Computed properties of HfTiN2H2 (P4mm)

HfTiN2H2 was derived from ZrNH (F-43m) by rearranging the H and N atoms into a pattern of space group P4/nmm, then replacing 50% of the Zr by Ti in an ordered pattern, then replacing Zr by Hf.

r2SCAN: meta-GGA DFT (VASP), gave the structure
PBEsol: plane-wave DFT (VASP), relaxed for itself
RPA@r2SCAN: random-phase approximation (VASP), at the r2SCAN geometry

Computing times, on virtual CPUs of a shared Intel Xeon server
Method | k-points | One run
r2SCAN (VASP) | 10×10×7 | not given
r2SCAN (GPAW) | 10×10×7 | 3.2 min on 4 CPUs
PBEsol (VASP) | 10×10×7 | not given
TASK (VASP) | 10×10×7 | not given
rSCAN (GPAW) | 10×10×7 | 3.2 min on 6 CPUs
HSE06 (VASP) | 10×10×6 | not given
RPA@r2SCAN (VASP) | n/a | not given
One run is the wall time to compute the 6-atom cell from scratch, at fixed geometry with those k-points, plus any analysis of its bands, orbitals and charges, which differs between methods. HSE06 (VASP) takes its exact exchange from every second k-point along each axis. The RPA's time for a cell covers about twenty starts of its program, on the primitive cell and several k-meshes, which count as one run.

A machine-learned potential finds that this structure, once disturbed, distorts and gains at least 145 meV per atom. The RPA's numerical error is about 5 meV per atom in a crystal with a clear gap and 15 in one without, or at times three times that, so it doesn't resolve smaller differences. The density of states is a broadened average over interpolated bands, and can be 20% or more from the value at the Fermi level itself.

data_HfTiN2H2
_symmetry_space_group_name_H-M 'P4mm'
_symmetry_Int_Tables_number 99
_cell_length_a 3.593
_cell_length_b 3.593
_cell_length_c 4.85
_cell_angle_alpha 90
_cell_angle_beta 90
_cell_angle_gamma 90
loop_
_atom_site_label
_atom_site_fract_x
_atom_site_fract_y
_atom_site_fract_z
H1 0 0.5 0.7528
N1 0 0.5 0.2392
Ti1 0 0 0.061
Hf1 0.5 0.5 0.4551

At 0 K, PBEsol finds it unstable, with imaginary vibration at the zone centre (down to 339i cm⁻¹).

Property | Method and value
Formation energy (eV/atom) | r2SCAN gives −0.972, PBEsol gives −0.910, RPA@r2SCAN gives −0.742
Volume per atom (Å³) | r2SCAN gives 10.43, PBEsol gives 10.21
Density of states at E_F (states/eV per atom) | r2SCAN gives 0.07, PBEsol gives 0.09
Highest phonon at Γ (cm⁻¹) | PBEsol gives 1065

It has no band gap in r2SCAN, and the states at the Fermi level are mainly Ti d. It has none in HSE06 either. The hybrid MN12-SX in the program VASP has no result, as it failed a test of convergence.